Relaxed structures: Ba2F2ClBr

In Ba2F2ClBr, every Ba atom was replaced by Sr or Pb. Each began in the structure of Ba2F2ClBr, and the atoms and the lattice relaxed within its symmetry.

Ba2F2ClBr (P4mm), relaxed in r2SCAN (VASP):
{"group": "P4mm", "cell": {"a": 4.461, "c": 7.366}, "sites": [["Ba", "1a", 0, 0, 0.0027], ["Ba", "1b", 0.5, 0.5, 0.3958], ["Br", "1a", 0, 0, 0.5538], ["Cl", "1b", 0.5, 0.5, 0.8554], ["F", "2c", 0, 0.5, 0.1997]]}

Ba2F2ClBr (P4mm), relaxed in PBEsol (Quantum ESPRESSO):
{"group": "P4mm", "cell": {"a": 4.416, "c": 7.316}, "sites": [["Ba", "1a", 0, 0, 0.0012], ["Ba", "1b", 0.5, 0.5, 0.3986], ["Br", "1a", 0, 0, 0.5554], ["Cl", "1b", 0.5, 0.5, 0.8523], ["F", "2c", 0, 0.5, 0.1999]]}

Sr2F2ClBr (P4mm), relaxed in r2SCAN (VASP):
{"group": "P4mm", "cell": {"a": 4.167, "c": 7.246}, "sites": [["Br", "1a", 0, 0, 0.5598], ["Cl", "1b", 0.5, 0.5, 0.8576], ["F", "2c", 0, 0.5, 0.1989], ["Sr", "1a", 0, 0, 0.0049], ["Sr", "1b", 0.5, 0.5, 0.3872]]}

Sr2F2ClBr (P4mm), relaxed in PBEsol (Quantum ESPRESSO):
{"group": "P4mm", "cell": {"a": 4.122, "c": 7.159}, "sites": [["Br", "1a", 0, 0, 0.5614], ["Cl", "1b", 0.5, 0.5, 0.8545], ["F", "2c", 0, 0.5, 0.199], ["Sr", "1a", 0, 0, 0.0045], ["Sr", "1b", 0.5, 0.5, 0.3888]]}

Pb2F2ClBr (P4mm), relaxed in r2SCAN (VASP) (doubtful: two programs disagree under PBEsol):
{"group": "P4mm", "cell": {"a": 4.135, "c": 7.547}, "sites": [["Br", "1a", 0, 0, 0.5591], ["Cl", "1b", 0.5, 0.5, 0.865], ["F", "2c", 0, 0.5, 0.1983], ["Pb", "1a", 0, 0, 0.9975], ["Pb", "1b", 0.5, 0.5, 0.3889]]}

Sr2F2ClBr (P4mm), held on the lattice of Ba2F2ClBr, relaxed in r2SCAN (VASP) (doubtful: two programs disagree under PBEsol):
{"group": "P4mm", "cell": {"a": 4.46, "c": 7.367}, "sites": [["Br", "1a", 0, 0, 0.5517], ["Cl", "1b", 0.5, 0.5, 0.8835], ["F", "2c", 0, 0.5, 0.1983], ["Sr", "1a", 0, 0, 0.013], ["Sr", "1b", 0.5, 0.5, 0.3624]]}

Sr2F2ClBr (P4mm), held on the lattice of Ba2F2ClBr, relaxed in PBEsol (Quantum ESPRESSO) (doubtful: two programs disagree under PBEsol):
{"group": "P4mm", "cell": {"a": 4.416, "c": 7.316}, "sites": [["Br", "1a", 0, 0, 0.553], ["Cl", "1b", 0.5, 0.5, 0.8842], ["F", "2c", 0, 0.5, 0.1983], ["Sr", "1a", 0, 0, 0.0122], ["Sr", "1b", 0.5, 0.5, 0.3612]]}
